Crystal record: Co4InGaO7 (P63/mmc)

The starting structure is that of Zn4InGaO7 (P63/mmc), with Zn replaced by Co.

Method
VASP relaxed the atoms and the lattice in PBE+U, with PBE PAW potentials (O, Co, Ga_d, In_d), a 520 eV cutoff, Gaussian smearing of 0.05 eV, U = 3.32 eV on Co d and 8×8×1 k-points along the computed cell's own vectors. r2SCAN was run once at that geometry, with no U, from the same starting spins. The spins are collinear and spin–orbit coupling is left out, so no moment has an orbital part. An atom's moment is the part within a sphere round it, so the atoms' moments needn't add up to the cell's. In a test, such moments on V to Ni lay typically 0.2 to 0.4 μB from measured ordered moments. In a test, a search of spin orders like the one below ended with antiparallel spins for three in four known antiferromagnets, and with parallel ones for seven in eight ferromagnets.

Computing times, on virtual CPUs of a shared server
Method | k-points | Work | Runs | Total CPU time
PBE+U (VASP) | 8×8×1 | 1 cell of 26 atoms, relaxed | 6 | 4.6 h
r2SCAN (VASP) | 8×8×1 | 1 cell of 26 atoms, fixed geometry | 1 | 96 min
A total includes any relaxation, mostly from another method's geometry, and further runs for band edges, spin states, other properties or references, whose cells and meshes can differ.

The PBE+U formation energy is against the pure elements, each relaxed by the same method but with no U on Co. It includes the fitted corrections of Wang et al. (2021) that the Materials Project uses: −0.687 eV for each O and −1.638 eV for each Co. In a test on known compounds, such values lay typically 0.05 eV per atom from measured enthalpies, and over 0.18 in one case of ten. It doesn't show whether the crystal is stable against other compounds.

Structure
The crystal is hexagonal (P63/mmc). Its 26-atom cell in extended XYZ format, in Å:
26
Lattice="3.3442 0 0 -1.6721 2.8962 0 0 0 32.8028" pbc="T T T"
O 0 1.931 31.707
O 1.672 0.965 1.096
O 1.672 0.965 15.306
O 0 1.931 17.497
O 0 0 29.126
O 0 0 3.677
O 0 0 12.724
O 0 0 20.078
O 0 1.931 26.571
O 1.672 0.965 6.232
O 1.672 0.965 10.17
O 0 1.931 22.633
O 0 0 24.602
O 0 0 8.201
Co 0 1.931 29.729
Co 1.672 0.965 3.074
Co 1.672 0.965 13.328
Co 0 1.931 19.475
Co 0 0 27.15
Co 0 0 5.653
Co 0 0 10.748
Co 0 0 22.054
Ga 0 1.931 24.602
Ga 1.672 0.965 8.201
In 0 0 0
In 0 0 16.401

Spin moments in μB, in the same order of atoms:
PBE+U: 0.03 −0.03 0.03 −0.03 0.08 −0.08 0.08 −0.08 −0.12 0.12 −0.12 0.12 0.00 0.00 2.69 −2.69 2.69 −2.69 −2.68 2.68 −2.68 2.68 0.00 0.00 0.00 0.00
r2SCAN: 0.04 −0.04 0.04 −0.04 0.11 −0.11 0.11 −0.11 −0.16 0.16 −0.16 0.16 0.00 0.00 2.62 −2.62 2.62 −2.62 −2.62 2.62 −2.62 2.62 0.00 0.00 0.00 0.00

Results
Property | Method and value
Net spin moment of the 26-atom cell | PBE+U gives 0.00 μB, r2SCAN gives 0.00 μB
Formation energy | PBE+U gives −1.614 eV/atom
Volume | PBE+U gives 12.22 Å³ per atom

In PBE+U the state given has antiparallel spins that cancel, and a gap at the computed k-points. Its spins started with sizes of 4 μB on Co. The crystal was first relaxed from a start with parallel spins, and two other patterns of signs were then tried at that geometry. The lower lay 19 meV per atom of Co below the first state, so it was relaxed in its turn and is the one given. The first had parallel spins, with a net moment of 24.00 μB for this cell. An order that wasn't tried may lie lower. The relaxation kept the symmetry of the atoms and their starting spins. Any distortions of under 0.02 Å were then averaged out.